Crystal record: InSbS2 (P2/m)

This crystal was built from InBiS2 (P2) by replacing Bi by Sb.

How was it computed?
We optimised the atoms and lattice with plane-wave PBEsol in VASP, keeping the symmetry. For comparison we relaxed it with the machine-learned potential PET-MAD-S 1.6.

Computing times, on virtual CPUs of a shared Intel Xeon server
Method | k-points | One run
PBEsol (VASP) | 6×10×5 | not given
r2SCAN (GPAW) | 6×10×5 | 6.3 min on 8 CPUs
HSE06 (VASP) | 3×6×3 | not given
PET-MAD-S 1.6 | n/a | under 1 s on 1 CPU
One run is the wall time to compute the 8-atom cell from scratch, at fixed geometry with those k-points, plus any analysis of its bands, orbitals and charges, which differs between methods.

A machine-learned potential finds that this structure, once disturbed, distorts and gains at least 57 meV per atom. The formation energy's elemental references include the S8 molecule. The density of states is a broadened average over interpolated bands, and can be 20% or more from the value at the Fermi level itself.

What does the calculation predict?
Method | Formation energy (eV/atom) | Volume per atom (Å³) | Bulk modulus (GPa) | Density of states at E_F (states/eV per atom)
PBEsol | −0.342 | 24.23 | n/a | 0.15
PET-MAD-S 1.6 | −0.459 | 25.83 | 37 | n/a

It has no band gap in PBEsol, and the states at the Fermi level are mainly Sb p and S p.

What is known of its stability?
At 0 K, PET-MAD-S 1.6 finds it unstable, with imaginary vibration in a supercell of 32 atoms (down to 133i cm⁻¹).

Where are the atoms?
The crystal is monoclinic (P2/m). Its primitive cell in extended XYZ format, in Å:
8
Lattice="6.6605 0 0.0205 0 3.5989 0 -1.0406 0 8.0851" pbc="T T T"
S 1.119 3.05 1.526
S 4.501 3.05 6.579
S 1.111 1.251 6.664
S 4.509 1.251 1.442
In 0 1.251 0
In 3.33 3.05 0.01
Sb 0.953 3.05 4.028
Sb 4.667 3.05 4.078